Relaxed structures: Hf4Ni7Ge6

A uniaxial stress strained Hf4Ni7Ge6 along [001]. Positive strain is tensile. Indices refer to the conventional cell of the ordered crystal (Im-3m). The atoms and the rest of the lattice relaxed, so that the only stress is the imposed one.

Hf4Ni7Ge6 (Im-3m), relaxed in r2SCAN (VASP):
{"group": "Im-3m", "cell": {"a": 7.839}, "sites": [["Ge", "12e", 0, 0, 0.3158], ["Hf", "8c", 0.25, 0.25, 0.25], ["Ni", "2a", 0, 0, 0], ["Ni", "12d", 0, 0.25, 0.5]]}

Hf4Ni7Ge6 (Im-3m), relaxed in PBEsol (GPAW):
{"group": "Im-3m", "cell": {"a": 7.82}, "sites": [["Ge", "12e", 0, 0, 0.3149], ["Hf", "8c", 0.25, 0.25, 0.25], ["Ni", "2a", 0, 0, 0], ["Ni", "12d", 0, 0.25, 0.5]]}

Hf4Ni7Ge6 (Im-3m), -0.8% uniaxial strain along [001], relaxed in r2SCAN (VASP):
{"group": "I4/mmm", "cell": {"a": 7.861, "c": 7.776}, "sites": [["Ge", "4e", 0, 0, 0.3163], ["Ge", "8i", 0, 0.3155, 0], ["Hf", "8f", 0.25, 0.25, 0.25], ["Ni", "2a", 0, 0, 0], ["Ni", "4d", 0, 0.5, 0.25], ["Ni", "8j", 0, 0.2509, 0.5]]}

Hf4Ni7Ge6 (Im-3m), -0.8% uniaxial strain along [001], relaxed in PBEsol (GPAW):
{"group": "I4/mmm", "cell": {"a": 7.842, "c": 7.758}, "sites": [["Ge", "4e", 0, 0, 0.3153], ["Ge", "8i", 0, 0.3145, 0], ["Hf", "8f", 0.25, 0.25, 0.25], ["Ni", "2a", 0, 0, 0], ["Ni", "4d", 0, 0.5, 0.25], ["Ni", "8j", 0, 0.2509, 0.5]]}

Hf4Ni7Ge6 (Im-3m), +0.8% uniaxial strain along [001], relaxed in r2SCAN (VASP):
{"group": "I4/mmm", "cell": {"a": 7.818, "c": 7.902}, "sites": [["Ge", "4e", 0, 0, 0.3155], ["Ge", "8i", 0, 0.3161, 0], ["Hf", "8f", 0.25, 0.25, 0.25], ["Ni", "2a", 0, 0, 0], ["Ni", "4d", 0, 0.5, 0.25], ["Ni", "8j", 0, 0.2492, 0.5]]}

Hf4Ni7Ge6 (Im-3m), +0.8% uniaxial strain along [001], relaxed in PBEsol (GPAW):
{"group": "I4/mmm", "cell": {"a": 7.799, "c": 7.883}, "sites": [["Ge", "4e", 0, 0, 0.3145], ["Ge", "8i", 0, 0.3152, 0], ["Hf", "8f", 0.25, 0.25, 0.25], ["Ni", "2a", 0, 0, 0], ["Ni", "4d", 0, 0.5, 0.25], ["Ni", "8j", 0, 0.2492, 0.5]]}

Hf4Ni7Ge6 (Im-3m), +1.6% uniaxial strain along [001], relaxed in r2SCAN (VASP):
{"group": "I4/mmm", "cell": {"a": 7.797, "c": 7.964}, "sites": [["Ge", "4e", 0, 0, 0.3152], ["Ge", "8i", 0, 0.3164, 0], ["Hf", "8f", 0.25, 0.25, 0.25], ["Ni", "2a", 0, 0, 0], ["Ni", "4d", 0, 0.5, 0.25], ["Ni", "8j", 0, 0.2484, 0.5]]}

Hf4Ni7Ge6 (Im-3m), +1.6% uniaxial strain along [001], relaxed in PBEsol (GPAW):
{"group": "I4/mmm", "cell": {"a": 7.779, "c": 7.945}, "sites": [["Ge", "4e", 0, 0, 0.3142], ["Ge", "8i", 0, 0.3154, 0], ["Hf", "8f", 0.25, 0.25, 0.25], ["Ni", "2a", 0, 0, 0], ["Ni", "4d", 0, 0.5, 0.25], ["Ni", "8j", 0, 0.2485, 0.5]]}

Hf4Ni7Ge6 (Im-3m), +1.6% uniaxial strain along [001], other dimensions held, relaxed in r2SCAN (VASP):
{"group": "I4/mmm", "cell": {"a": 7.839, "c": 7.964}, "sites": [["Ge", "4e", 0, 0, 0.3157], ["Ge", "8i", 0, 0.3166, 0], ["Hf", "8f", 0.25, 0.25, 0.25], ["Ni", "2a", 0, 0, 0], ["Ni", "4d", 0, 0.5, 0.25], ["Ni", "8j", 0, 0.2488, 0.5]]}

Hf4Ni7Ge6 (Im-3m), +1.6% uniaxial strain along [001], other dimensions held, relaxed in PBEsol (GPAW):
{"group": "I4/mmm", "cell": {"a": 7.82, "c": 7.945}, "sites": [["Ge", "4e", 0, 0, 0.3147], ["Ge", "8i", 0, 0.3156, 0], ["Hf", "8f", 0.25, 0.25, 0.25], ["Ni", "2a", 0, 0, 0], ["Ni", "4d", 0, 0.5, 0.25], ["Ni", "8j", 0, 0.2488, 0.5]]}
